Computed properties of HfTa3Nb4 (I41/amd)

HfTa3Nb4 was derived from HfTa3Nb4 (P4/mmm) by rearranging the Hf and Ta atoms into a pattern of space group I41/amd.

How was it computed?
The geometry is from r2SCAN (VASP, 450 eV cutoff) under symmetry constraints. Values from PBEsol (Quantum ESPRESSO) and the machine-learned potential PET-OMat-S follow a separate relaxation.

Computing times, on virtual CPUs of a shared Intel Xeon server
Method | k-points | One run
r2SCAN (VASP) | 5×5×5 | not given
PBEsol (Quantum ESPRESSO) | 5×5×5 | 4.8 min on 8 CPUs
PET-OMat-S | n/a | under 1 s on 1 CPU
One run is the wall time to compute the 16-atom cell from scratch, at fixed geometry with those k-points, plus any analysis of its bands, orbitals and charges, which differs between methods.

The density of states is a broadened average over interpolated bands, and can be 20% or more from the value at the Fermi level itself. The k-mesh alone can make changes of about 3% in the density of states, so its trend here is hardly resolved.

Where are the atoms?
The crystal is tetragonal (I41/amd). Its primitive cell in extended XYZ format, in Å:
16
Lattice="-4.7189 4.7189 0 -4.7189 -4.7189 0 4.7189 0 6.6337" pbc="T T T"
Nb -4.77 -2.308 1.705
Nb -4.668 2.308 1.705
Nb -0.051 2.308 5.022
Nb 0.051 -2.308 5.022
Nb -7.027 -0.051 1.705
Nb -2.411 0.051 1.705
Nb 2.308 -0.051 5.022
Nb -2.308 0.051 5.022
Hf 0 0 0.046
Hf -2.359 -2.359 3.363
Ta -4.719 0 0.046
Ta 0 0 3.335
Ta -4.719 0 3.391
Ta -2.359 -2.359 0.074
Ta -2.359 2.359 0.018
Ta -2.359 2.359 3.363

What does the calculation predict?
Method | Formation energy (eV/atom) | Volume per atom (Å³) | Bulk modulus (GPa) | Density of states within 0.4 eV of E_F (states/eV per atom)
r2SCAN | 0.040 | 18.47 | n/a | 1.40
PBEsol | 0.034 | 17.93 | n/a | 1.43
PET-OMat-S | 0.037 | 18.70 | 157 | n/a

It has no band gap in r2SCAN, and the states at the Fermi level are mainly Nb d and Ta d.

What is known of its stability?
At 0 K, PET-OMat-S finds no imaginary vibration in a supercell of 64 atoms. In r2SCAN it is unstable against its elements.